Mg4ZrSnSi2N8 (P1)

Mg4ZrSnSi2N8 was built from Mg2GeSiN4 (P21; itself made from MgSiN2 by substitution) by replacing 50% of the Ge by Sn in an ordered pattern, then replacing Ge by Zr.

VASP relaxed the cell in PBE, with PBE PAW potentials (N, Mg, Si, Zr_sv, Sn_d), a 520 eV cutoff, Gaussian smearing of 0.02 eV. A copy was also relaxed with the machine-learned potential PET-OMAD-S.

Computing times, on virtual CPUs of a shared server
Method | k-points | One run
PBE (VASP) | 5×5×4 | 3.6 min on 2 CPUs
PET-OMAD-S | n/a | under 1 s on 1 CPU
One run is the wall time to compute the 16-atom cell from scratch, at fixed geometry with those k-points, plus any analysis of its bands, orbitals and charges, which differs between methods.

The crystal is triclinic (P1). Its primitive cell in extended XYZ format, in Å:
16
Lattice="0.0041 5.7357 0.0139 5.0995 0.0029 -0.0062 -0.0014 -0.045 -6.7914" pbc="T T T"
N 3.033 3.187 -5.704
N 0.495 2.503 -1.057
N 0.534 4.984 -2.563
N 3.052 0.704 -4.231
N 3.37 3.203 -2.787
N 3.059 0.397 -0.879
N 0.53 5.291 -5.914
N 0.82 2.505 -3.98
Mg 0.084 3.24 -5.865
Mg 2.627 5.168 -2.621
Mg 2.639 2.439 -0.909
Mg 0.068 0.538 -4.162
Si 2.594 2.398 -4.169
Si 0.031 3.287 -2.602
Sn 0.046 0.455 -0.959
Zr 2.615 5.242 -5.85

Band gap (eV): PBE gives 2.27
Formation energy (eV/atom): PBE gives −0.965, PET-OMAD-S gives −1.073
Volume per atom (Å³): PBE gives 12.42, PET-OMAD-S gives 12.16
Bulk modulus (GPa): PET-OMAD-S gives 140
Harmonic-mean electron mass (m_e): PBE gives 0.359
Harmonic-mean hole mass (m_e): PBE gives 2.13

In PBE the gap is indirect; the valence edge is mainly N p. Local-orbital PBE in the program CP2K has no result, as it failed a test of convergence.

At 0 K, PET-OMAD-S finds no imaginary vibration in a supercell of 32 atoms.